Relaxed structures: ZrTiN2

Films of ZrTiN2 with (11-20) faces were cut to different thicknesses. Each has the bulk's composition, and bare surfaces. Indices refer to the conventional cell of the ordered crystal (R-3m). On the cubic axes of the simpler crystal in which Ti and Zr aren't told apart, (11-20) is of the type {110}. The in-plane lattice was held at the bulk's, and all atoms relaxed.

The (11-20) surface of ZrTiN2 (R-3m), 4.7 Å film, relaxed in PBE:
24
Lattice="10.3859 0.0033 0 -0.9467 5.343 0 0 0 16.1348" pbc="T T F"
N -0.473 2.671 6.486
N 5.193 0.002 6.609
Zr 8.891 0.609 6.557
N 2.486 1.408 6.556
N 6.954 3.938 6.556
Zr 0.548 4.738 6.557
Ti 6.054 1.91 6.751
Ti 3.385 3.437 6.751
N 0 0 8.067
Ti 3.794 0.73 8.067
N 7.475 1.249 8.067
Zr 0.987 2.052 8.067
N 4.72 2.673 8.067
Zr 8.452 3.294 8.067
N 1.964 4.097 8.067
Ti 5.645 4.617 8.067
Ti 6.054 1.91 9.384
Ti 3.385 3.437 9.384
N 5.193 0.002 9.525
Zr 8.891 0.609 9.578
N 2.486 1.408 9.579
N -0.473 2.671 9.649
N 6.954 3.938 9.579
Zr 0.548 4.738 9.578

The (11-20) surface of ZrTiN2 (R-3m), 6.3 Å film, relaxed in PBE:
32
Lattice="10.3859 0.0033 0 -0.9467 5.343 0 0 0 17.7023" pbc="T T F"
Zr 8.914 0.636 6.509
N -0.473 2.671 6.467
Zr 0.525 4.711 6.509
N 2.502 1.417 6.576
N 6.937 3.93 6.576
N 5.193 0.002 6.666
Ti 6.081 1.967 6.816
Ti 3.359 3.379 6.816
N 0 0 7.956
Ti 3.815 0.697 7.961
N 7.467 1.277 8.015
Zr 0.981 2.034 8.014
Zr 8.458 3.312 8.014
N 1.972 4.069 8.015
Ti 5.625 4.649 7.961
N 4.72 2.673 8.071
N 5.193 0.002 9.631
Zr 8.931 0.641 9.688
N 2.446 1.397 9.687
Ti 6.098 1.978 9.741
N -0.473 2.671 9.747
Ti 3.341 3.369 9.741
N 6.994 3.949 9.687
Zr 0.508 4.705 9.688
Ti 3.832 0.708 10.886
Ti 5.607 4.639 10.886
N 4.72 2.673 11.037
N 7.411 1.258 11.127
N 2.029 4.088 11.127
N 0 0 11.235
Zr 0.998 2.039 11.193
Zr 8.441 3.307 11.193

The (11-20) surface of ZrTiN2 (R-3m), 7.8 Å film, relaxed in PBE:
40
Lattice="10.3859 0.0033 0 -0.9467 5.343 0 0 0 19.2697" pbc="T T F"
Zr 8.897 0.604 6.488
N -0.473 2.671 6.458
Zr 0.542 4.742 6.488
N 2.525 1.393 6.578
N 6.914 3.953 6.578
N 5.193 0.002 6.681
Ti 6.055 1.922 6.825
Ti 3.384 3.424 6.825
Zr 0.988 2.044 7.926
Zr 8.451 3.303 7.926
N 0 0 7.979
Ti 3.809 0.704 8
N 7.453 1.276 8.046
N 1.986 4.07 8.046
Ti 5.63 4.642 8
N 4.72 2.673 8.106
N 5.193 0.002 9.635
Zr 8.915 0.63 9.635
N 2.441 1.407 9.635
Ti 6.078 1.962 9.635
N -0.473 2.671 9.635
Ti 3.362 3.385 9.635
N 6.998 3.939 9.635
Zr 0.524 4.716 9.635
N 7.453 1.276 11.223
N 4.72 2.673 11.164
N 1.986 4.07 11.223
N 0 0 11.29
Ti 3.809 0.704 11.269
Zr 0.988 2.044 11.344
Zr 8.451 3.303 11.344
Ti 5.63 4.642 11.269
Ti 6.055 1.922 12.445
Ti 3.384 3.424 12.445
N 5.193 0.002 12.589
N 2.525 1.393 12.691
N 6.914 3.953 12.691
Zr 8.897 0.604 12.781
N -0.473 2.671 12.812
Zr 0.542 4.742 12.781
